Relaxed structures from a DFT study of 2H-WS2 (P63/mmc) with Nb on 4.17% of the W sites (7.7×10²⁰ cm⁻³); bulk layered crystal, periodic array of neutral dopants, at the undoped r2SCAN+rVV10 lattice

They can include metastable forms, forms that only their symmetry keeps from distorting, and reference structures, such as a clean host or a free molecule. Many lattices were held, and may come from another functional.

A doped cell (1 Nb, 48 S and 23 W atoms), relaxed in r2SCAN+rVV10 on the undoped crystal's lattice:
72
Lattice="0 -10.9829 0 -9.5115 -5.4914 0 0 0 -12.4942" pbc="T T T"
S -7.885 -10.093 -10.95
S -1.615 -4.601 -10.951
S -7.921 -15.552 -10.937
S -9.506 -12.811 -10.932
S -6.326 -12.824 -10.936
S -4.74 -10.078 -10.936
S -1.58 -10.06 -10.937
S -9.506 -7.286 -10.95
S -6.342 -7.33 -10.932
S -3.176 -7.333 -10.937
S -4.761 -4.587 -10.937
S -3.159 -1.838 -10.932
W -9.506 -14.638 -9.373
W -7.907 -11.91 -9.373
W -4.742 -11.908 -9.372
W -1.579 -11.887 -9.373
Nb -9.506 -9.157 -9.374
W -6.323 -9.166 -9.373
W -3.165 -9.157 -9.373
W -7.922 -6.396 -9.372
W -4.759 -6.416 -9.373
W -1.594 -6.418 -9.374
W -6.336 -3.666 -9.373
W -3.178 -3.674 -9.374
S -7.921 -15.552 -7.808
S -9.507 -12.811 -7.814
S -6.326 -12.824 -7.809
S -7.886 -10.093 -7.797
S -4.741 -10.078 -7.809
S -1.58 -10.061 -7.809
S -9.507 -7.286 -7.796
S -6.342 -7.33 -7.813
S -3.175 -7.332 -7.809
S -4.76 -4.587 -7.809
S -1.615 -4.601 -7.797
S -3.159 -1.839 -7.814
S -7.926 -11.898 -4.691
S -4.756 -11.898 -4.691
S -6.341 -9.152 -4.691
S -3.171 -9.152 -4.691
S 0 -9.152 -4.691
S -7.926 -6.407 -4.691
S -4.756 -6.406 -4.691
S -1.585 -6.406 -4.691
S -6.341 -3.661 -4.691
S -3.17 -3.661 -4.691
S 0 -3.661 -4.692
S -1.585 -0.915 -4.691
W -6.341 -12.813 -3.126
W -7.926 -10.067 -3.126
W -4.756 -10.067 -3.126
W -1.585 -10.068 -3.126
W -6.341 -7.322 -3.126
W -3.17 -7.321 -3.126
W 0 -7.322 -3.126
W -7.926 -4.576 -3.126
W -4.755 -4.576 -3.126
W -1.585 -4.576 -3.126
W -3.171 -1.83 -3.126
W 0 -1.831 -3.126
S -7.926 -11.898 -1.56
S -4.756 -11.898 -1.56
S -6.341 -9.152 -1.56
S -3.17 -9.152 -1.56
S 0 -9.152 -1.56
S -7.926 -6.407 -1.56
S -4.756 -6.407 -1.56
S -1.585 -6.406 -1.56
S -6.341 -3.661 -1.56
S -3.17 -3.661 -1.56
S 0 -3.661 -1.56
S -1.585 -0.915 -1.56
